Relaxed structures: TaMo2CN2

One point defect at a time was put into TaMo2CN2: N vacancy; Mo vacancy; Ta vacancy. The perfect cell has 24 atoms. Its lattice was held, and the atoms relaxed.

A neutral N vacancy in TaMo2CN2 (P-6m2), 24-atom cell, relaxed in r2SCAN:
{"group": "P3m1", "cell": {"a": 5.82, "c": 8.498}, "sites": [["C", "1a", 0, 0, 0.0078], ["C", "3d", 0.5003, 0.0006, 0.9976], ["Mo", "1c", "2/3", "1/3", 0.1639], ["Mo", "1c", "2/3", "1/3", 0.8363], ["Mo", "3d", 0.1661, 0.3321, 0.8365], ["Mo", "3d", 0.1691, 0.3383, 0.1642], ["N", "1a", 0, 0, 0.6697], ["N", "3d", 0.0005, 0.5003, 0.6693], ["N", "3d", 0.5001, 0.0002, 0.3302], ["Ta", "1c", "2/3", "1/3", 0.4996], ["Ta", "3d", 0.1665, 0.333, 0.4995]]}

A neutral N vacancy in TaMo2CN2 (P-6m2), 24-atom cell, relaxed in PBEsol:
{"group": "P3m1", "cell": {"a": 5.786, "c": 8.456}, "sites": [["C", "1a", 0, 0, 0.0068], ["C", "3d", 0.5001, 0.0001, 0.9982], ["Mo", "1c", "2/3", "1/3", 0.1642], ["Mo", "1c", "2/3", "1/3", 0.836], ["Mo", "3d", 0.1661, 0.3322, 0.8361], ["Mo", "3d", 0.1688, 0.3375, 0.1643], ["N", "1a", 0, 0, 0.6694], ["N", "3d", 0.0006, 0.5003, 0.6699], ["N", "3d", 0.5003, 0.0006, 0.3296], ["Ta", "1c", "2/3", "1/3", 0.4997], ["Ta", "3d", 0.1665, 0.333, 0.4997]]}

A neutral Mo vacancy in TaMo2CN2 (P-6m2), 24-atom cell, relaxed in r2SCAN:
{"group": "P3m1", "cell": {"a": 5.82, "c": 8.498}, "sites": [["C", "1b", "1/3", "2/3", 0.997], ["C", "3d", 0.3366, 0.1683, 0.0043], ["Mo", "1a", 0, 0, 0.1606], ["Mo", "3d", 0.5015, 0.003, 0.8365], ["Mo", "3d", 0.5023, 0.0047, 0.1635], ["N", "1b", "1/3", "2/3", 0.3298], ["N", "1b", "1/3", "2/3", 0.6743], ["N", "3d", 0.3331, 0.1666, 0.3291], ["N", "3d", 0.344, 0.172, 0.6623], ["Ta", "1a", 0, 0, 0.5146], ["Ta", "3d", 0.5019, 0.0037, 0.5004]]}

A neutral Mo vacancy in TaMo2CN2 (P-6m2), 24-atom cell, relaxed in PBEsol:
{"group": "P3m1", "cell": {"a": 5.786, "c": 8.456}, "sites": [["C", "1b", "1/3", "2/3", 0.997], ["C", "3d", 0.3363, 0.1681, 0.0035], ["Mo", "1a", 0, 0, 0.1611], ["Mo", "3d", 0.5016, 0.0032, 0.8361], ["Mo", "3d", 0.5022, 0.0045, 0.1638], ["N", "1b", "1/3", "2/3", 0.3292], ["N", "1b", "1/3", "2/3", 0.6746], ["N", "3d", 0.3329, 0.1664, 0.3289], ["N", "3d", 0.344, 0.172, 0.6634], ["Ta", "1a", 0, 0, 0.5141], ["Ta", "3d", 0.5018, 0.0035, 0.5004]]}

A neutral Ta vacancy in TaMo2CN2 (P-6m2), 24-atom cell, relaxed in r2SCAN:
{"group": "P-6m2", "cell": {"a": 5.82, "c": 8.498}, "sites": [["C", "1a", 0, 0, 0], ["C", "3j", 0.5014, 0.0027, 0], ["Mo", "2i", "2/3", "1/3", 0.1719], ["Mo", "6n", 0.1689, 0.3378, 0.1645], ["N", "2g", 0, 0, 0.3357], ["N", "6n", 0.0079, 0.504, 0.3241], ["Ta", "3k", 0.1707, 0.3414, 0.5]]}

A neutral Ta vacancy in TaMo2CN2 (P-6m2), 24-atom cell, relaxed in PBEsol:
{"group": "P-6m2", "cell": {"a": 5.786, "c": 8.456}, "sites": [["C", "1c", "1/3", "2/3", 0], ["C", "3j", 0.3305, 0.1653, 0], ["Mo", "2g", 0, 0, 0.172], ["Mo", "6n", 0.5021, 0.0042, 0.1648], ["N", "2h", "1/3", "2/3", 0.3351], ["N", "6n", 0.3407, 0.1704, 0.3242], ["Ta", "3k", 0.5037, 0.0075, 0.5]]}
